Relaxed structures: NbMnSi

The amount of Ga in NbMnSi was varied, by putting it in place of one Si atom (next to 6 Mn and 3 Nb) in cells of 27 and 18 atoms. In each cell the atoms and the lattice relaxed.

Ga substituting for Si (next to 6 Mn and 3 Nb) in NbMnSi (P-62m), 11.1% Ga, spin-polarized, relaxed in PBEsol (VASP):
{"group": "R3m", "cell": {"a": 11.057, "c": 10.31}, "sites": [["Ga", "3a", 0, 0, 0.1741], ["Mn", "9b", 0.0813, 0.1626, 0.9937], ["Mn", "9b", 0.0829, 0.1659, 0.6596], ["Mn", "9b", 0.0846, 0.1692, 0.3469], ["Nb", "9b", 0.1943, 0.3886, 0.1681], ["Nb", "9b", 0.1959, 0.3918, 0.8343], ["Nb", "9b", 0.1977, 0.3954, 0.4975], ["Si", "3a", 0, 0, 0.5011], ["Si", "3a", 0, 0, 0.8245], ["Si", "18c", 0.0025, 0.3353, 0.6667]]}

Ga substituting for Si (next to 6 Mn and 3 Nb) in NbMnSi (P-62m), 16.7% Ga, spin-polarized, relaxed in PBEsol (VASP):
{"group": "P-62m", "cell": {"a": 6.386, "c": 6.888}, "sites": [["Ga", "1a", 0, 0, 0], ["Mn", "6i", 0, 0.7503, 0.2604], ["Nb", "3f", 0, 0.4154, 0], ["Nb", "3g", 0, 0.4112, 0.5], ["Si", "1b", 0, 0, 0.5], ["Si", "4h", "1/3", "2/3", 0.2504]]}
